Orthorhombic InMnZrF7 from first principles

The starting structure is that of TlCdZrF7 (Cmcm), with Cd replaced by Mn, and Tl replaced by In.

VASP relaxed the atoms and the lattice in PBE+U, with PBE PAW potentials (F, Mn_pv, Zr_sv, In_d), a 520 eV cutoff, Gaussian smearing of 0.05 eV, U = 3.9 eV on Mn d and 4×4×3 k-points along the computed cell's own vectors. r2SCAN was run once at that geometry, with no U, from the same starting spins. The spins are collinear and spin–orbit coupling is left out, so no moment has an orbital part. An atom's moment is the part within a sphere round it, so the atoms' moments needn't add up to the cell's. In a test, such moments on V to Ni lay typically 0.2 to 0.4 μB from measured ordered moments. In a test, a search of spin orders like the one below ended with antiparallel spins for three in four known antiferromagnets, and with parallel ones for seven in eight ferromagnets.

Computing times, on virtual CPUs of a shared server
Method | k-points | Work | Runs | Total CPU time
PBE+U (VASP) | 4×4×3 | 1 cell of 20 atoms, relaxed | 3 | 95 min
r2SCAN (VASP) | 4×4×3 | 1 cell of 20 atoms, fixed geometry | 1 | 71 min
A total includes any relaxation, mostly from another method's geometry, and further runs for band edges, spin states, other properties or references, whose cells and meshes can differ.

The PBE+U formation energy is against the pure elements, each relaxed by the same method but with no U on Mn. It includes the fitted corrections of Wang et al. (2021) that the Materials Project uses: −0.462 eV for each F and −1.668 eV for each Mn. In a test on known compounds, such values lay typically 0.05 eV per atom from measured enthalpies, and over 0.18 in one case of ten. It doesn't show whether the crystal is stable against other compounds.

Net spin moment of the 20-atom cell: PBE+U gives 10.00 μB, r2SCAN gives 10.00 μB
Formation energy: PBE+U gives −3.354 eV/atom
Volume: PBE+U gives 15.80 Å³ per atom

In PBE+U the state given has parallel spins, and a gap at the computed k-points. Its spins started with sizes of 5 μB on Mn. The crystal was first relaxed from a start with parallel spins, and one other pattern of signs was then tried at that geometry. The first state is the one given. The other had antiparallel spins that cancel, and lay within 1 meV per atom of Mn of it, above or below. So small a difference leaves the true order open. The relaxation kept the symmetry of the atoms and their starting spins. Any distortions of under 0.02 Å were then averaged out.

The crystal is orthorhombic (Cmcm). Its 20-atom cell in fractional coordinates:
a, b, c = 6.518, 6.518, 8.375 Å; α, β, γ = 90°, 90°, 117.38°
F 0.8029 0.1971 0.4933
F 0.8399 0.5578 0.75
F 0.4422 0.1601 0.75
F 0.1601 0.4422 0.25
F 0.8029 0.1971 0.0067
F 0.1971 0.8029 0.5067
F 0.8358 0.5276 0.25
F 0.4724 0.1642 0.25
F 0.5578 0.8399 0.25
F 0.5276 0.8358 0.75
F 0.1971 0.8029 0.9933
F 0.1642 0.4724 0.75
F 0.005 0.995 0.75
F 0.995 0.005 0.25
Mn 0.8089 0.1911 0.75
Mn 0.1911 0.8089 0.25
Zr 0.1895 0.8105 0.75
Zr 0.8105 0.1895 0.25
In 0.5 0.5 0.5
In 0.5 0.5 0

Spin moments in μB, in the same order of atoms:
PBE+U: 0.02 0.01 0.01 0.01 0.02 0.02 0.01 0.01 0.01 0.01 0.02 0.01 0.02 0.02 4.69 4.69 0.02 0.02 0.00 0.00
r2SCAN: 0.02 0.02 0.02 0.02 0.02 0.02 0.02 0.02 0.02 0.02 0.02 0.02 0.02 0.02 4.64 4.64 0.02 0.02 0.00 0.00